Relaxed structures: Rb2NiS2

The amount of As in Rb2NiS2 was varied, by putting it in place of one S atom in cells of 40, 20 and 10 atoms. In each cell the atoms and the lattice relaxed.

Rb2NiS2 (Immm), relaxed in PBEsol (our DFT code):
{"group": "Immm", "cell": {"a": 3.437, "b": 7.143, "c": 9.77}, "sites": [["Ni", "2b", 0, 0.5, 0.5], ["Rb", "4i", 0, 0, 0.3108], ["S", "4g", 0, 0.1976, 0]]}

Rb2NiS2 (Immm), relaxed in BLYP (Quantum ESPRESSO):
{"group": "Immm", "cell": {"a": 3.564, "b": 7.511, "c": 10.165}, "sites": [["Ni", "2b", 0, 0.5, 0.5], ["Rb", "4i", 0, 0, 0.3105], ["S", "4g", 0, 0.1968, 0]]}

As substituting for S in Rb2NiS2 (Immm), 6.25% As, spin-polarized, relaxed in HSE06 (our DFT code):
{"group": "Fmm2", "cell": {"a": 13.887, "b": 19.804, "c": 14.751}, "sites": [["As", "4a", 0, 0, 0.5301], ["Ni", "8b", 0.25, 0.25, 0.3751], ["Ni", "8c", 0, 0.2493, 0.8749], ["Ni", "8d", 0.1243, 0, 0.1253], ["Ni", "8d", 0.128, 0, 0.6276], ["Rb", "8c", 0, 0.1545, 0.1246], ["Rb", "8c", 0, 0.1609, 0.6274], ["Rb", "16e", 0.1252, 0.0934, 0.8746], ["Rb", "16e", 0.1263, 0.0955, 0.3723], ["Rb", "16e", 0.2496, 0.1552, 0.6241], ["S", "4a", 0, 0, 0.0257], ["S", "4a", 0, 0, 0.2235], ["S", "4a", 0, 0, 0.7194], ["S", "8d", 0.2456, 0, 0.2278], ["S", "8d", 0.249, 0, 0.0263], ["S", "16e", 0.1249, 0.2491, 0.9737], ["S", "16e", 0.1253, 0.2497, 0.7762]]}

As substituting for S in Rb2NiS2 (Immm), 6.25% As, spin-polarized, relaxed in PBEsol (our DFT code):
{"group": "Fmm2", "cell": {"a": 13.831, "b": 19.596, "c": 14.323}, "sites": [["As", "4a", 0, 0, 0.5303], ["Ni", "8b", 0.25, 0.25, 0.375], ["Ni", "8c", 0, 0.249, 0.8747], ["Ni", "8d", 0.1239, 0, 0.1253], ["Ni", "8d", 0.13, 0, 0.6284], ["Rb", "8c", 0, 0.1542, 0.1251], ["Rb", "8c", 0, 0.1605, 0.6267], ["Rb", "16e", 0.125, 0.0936, 0.8734], ["Rb", "16e", 0.1262, 0.0962, 0.3742], ["Rb", "16e", 0.2497, 0.1548, 0.6239], ["S", "4a", 0, 0, 0.0262], ["S", "4a", 0, 0, 0.2239], ["S", "4a", 0, 0, 0.7174], ["S", "8d", 0.2441, 0, 0.2281], ["S", "8d", 0.2473, 0, 0.0258], ["S", "16e", 0.1249, 0.2485, 0.9731], ["S", "16e", 0.1253, 0.2496, 0.7765]]}

As substituting for S in Rb2NiS2 (Immm), 6.25% As, spin-polarized, relaxed in r2SCAN (our DFT code):
{"group": "Fmm2", "cell": {"a": 13.879, "b": 19.784, "c": 14.654}, "sites": [["As", "4a", 0, 0, 0.5303], ["Ni", "8b", 0.25, 0.25, 0.3751], ["Ni", "8c", 0, 0.2491, 0.8748], ["Ni", "8d", 0.124, 0, 0.1253], ["Ni", "8d", 0.1289, 0, 0.6274], ["Rb", "8c", 0, 0.1542, 0.1251], ["Rb", "8c", 0, 0.1605, 0.6269], ["Rb", "16e", 0.125, 0.0938, 0.8739], ["Rb", "16e", 0.1262, 0.0961, 0.3736], ["Rb", "16e", 0.2497, 0.1548, 0.624], ["S", "4a", 0, 0, 0.026], ["S", "4a", 0, 0, 0.2238], ["S", "4a", 0, 0, 0.7181], ["S", "8d", 0.245, 0, 0.2279], ["S", "8d", 0.2477, 0, 0.0257], ["S", "16e", 0.125, 0.2487, 0.9735], ["S", "16e", 0.1254, 0.2496, 0.7763]]}

As substituting for S in Rb2NiS2 (Immm), 12.5% As, spin-polarized, relaxed in HSE06 (our DFT code):
20
Lattice="-3.5331 -7.3577 0 5.2786 -3.6689 4.9881 -5.2786 3.6689 4.9881" pbc="T T T"
Rb -1.735 -3.667 1.902
Rb -3.568 -7.316 3.085
Rb 0.014 -7.309 3.097
Rb -3.525 -0.048 3.193
S 1.837 -9.503 4.988
S -1.855 -5.224 4.988
S -5.301 -5.137 4.988
S 1.736 -4.979 4.988
Ni -7.017 -3.683 4.988
Ni -3.552 -3.707 4.988
Ni -0.12 -3.723 4.988
Ni 3.602 -3.675 4.988
As 1.723 -2.294 4.988
S -5.286 -2.244 4.988
S -1.813 -2.244 4.988
S -5.19 2.159 4.988
Rb -3.525 -0.048 6.783
Rb -3.568 -7.316 6.892
Rb 0.014 -7.309 6.879
Rb -1.735 -3.667 8.074

As substituting for S in Rb2NiS2 (Immm), 12.5% As, spin-polarized, relaxed in PBEsol (our DFT code):
20
Lattice="-3.4799 -7.1711 0 5.2206 -3.5859 4.9141 -5.2206 3.5859 4.9141" pbc="T T T"
Rb -1.72 -3.56 1.86
Rb -3.526 -7.138 3.016
Rb 0.022 -7.116 3.05
Rb -3.472 -0.04 3.13
S 1.78 -9.312 4.914
S -1.825 -5.074 4.914
S -5.229 -4.984 4.914
S 1.752 -4.896 4.914
Ni -6.949 -3.581 4.914
Ni -3.495 -3.595 4.914
Ni -0.067 -3.645 4.914
Ni 3.55 -3.616 4.914
S -5.224 -2.181 4.914
S -1.769 -2.184 4.914
As 1.733 -2.227 4.914
S -5.143 2.12 4.914
Rb -3.472 -0.04 6.698
Rb -3.526 -7.138 6.812
Rb 0.022 -7.116 6.778
Rb -1.72 -3.56 7.968

As substituting for S in Rb2NiS2 (Immm), 12.5% As, spin-polarized, relaxed in r2SCAN (our DFT code):
20
Lattice="-3.4901 -7.3391 0 5.2365 -3.6703 4.9612 -5.2365 3.6703 4.9612" pbc="T T T"
Rb -1.728 -3.649 1.88
Rb -3.533 -7.3 3.047
Rb 0.021 -7.286 3.073
Rb -3.483 -0.041 3.163
S 1.781 -9.533 4.961
S -1.819 -5.188 4.961
S -5.244 -5.106 4.961
S 1.756 -5.024 4.961
Ni -6.97 -3.668 4.961
Ni -3.505 -3.68 4.961
Ni -0.052 -3.714 4.961
Ni 3.546 -3.692 4.961
As 1.74 -2.283 4.961
S -5.24 -2.228 4.961
S -1.769 -2.231 4.961
S -5.169 2.17 4.961
Rb 0.021 -7.286 6.849
Rb -3.483 -0.041 6.76
Rb -3.533 -7.3 6.876
Rb -1.728 -3.649 8.043

As substituting for S in Rb2NiS2 (Immm), 25% As, spin-polarized, relaxed in HSE06 (our DFT code):
10
Lattice="-1.7714 3.7307 4.9953 -1.7714 -3.7307 4.9953 7.0437 0 -0.015" pbc="T T T"
Rb -0.023 0.077 3.035
Rb 3.54 0.012 3.212
S -1.771 -2.274 4.995
As 1.75 -2.334 4.988
S -1.771 2.154 4.995
S 1.75 2.355 4.988
Ni -0.039 3.691 4.998
Ni 3.54 3.691 4.978
Rb -0.039 0.012 6.763
Rb 3.524 0.077 6.94

As substituting for S in Rb2NiS2 (Immm), 25% As, spin-polarized, relaxed in PBEsol (our DFT code):
10
Lattice="-1.7664 3.6212 4.9424 -1.7664 -3.6212 4.9424 7.0356 0 -0.0107" pbc="T T T"
Rb -0.024 0.06 3.007
Rb 3.531 0.01 3.165
As 1.751 -2.258 4.937
S -1.766 -2.194 4.942
S -1.766 2.079 4.942
S 1.751 2.315 4.937
Ni -0.057 3.58 4.945
Ni 3.56 3.58 4.929
Rb -0.029 0.01 6.709
Rb 3.527 0.06 6.867

As substituting for S in Rb2NiS2 (Immm), 25% As, spin-polarized, relaxed in r2SCAN (our DFT code):
10
Lattice="-1.7681 3.7005 4.9914 -1.7681 -3.7005 4.9914 7.0557 0 -0.0061" pbc="T T T"
Rb -0.018 0.062 3.039
Rb 3.545 0.007 3.197
As 1.76 -2.313 4.988
S -1.768 -2.237 4.991
S -1.768 2.13 4.991
S 1.76 2.35 4.988
Ni -0.042 3.667 4.995
Ni 3.561 3.667 4.982
Rb -0.025 0.007 6.78
Rb 3.538 0.062 6.937

As substituting for S in Rb2NiS2 (Immm), 25% As, spin-polarized, relaxed in BLYP (Quantum ESPRESSO):
10
Lattice="-1.8276 3.8146 5.1545 -1.8276 -3.8146 5.1545 7.2882 0 -0.008" pbc="T T T"
Rb -0.018 0.077 3.107
Rb 3.672 0.016 3.319
Ni 3.671 3.774 5.144
As 1.817 -2.394 5.151
S -1.828 -2.33 5.155
S -1.828 2.193 5.155
S 1.817 2.427 5.151
Ni -0.038 3.774 5.157
Rb -0.039 0.016 6.982
Rb 3.651 0.077 7.194
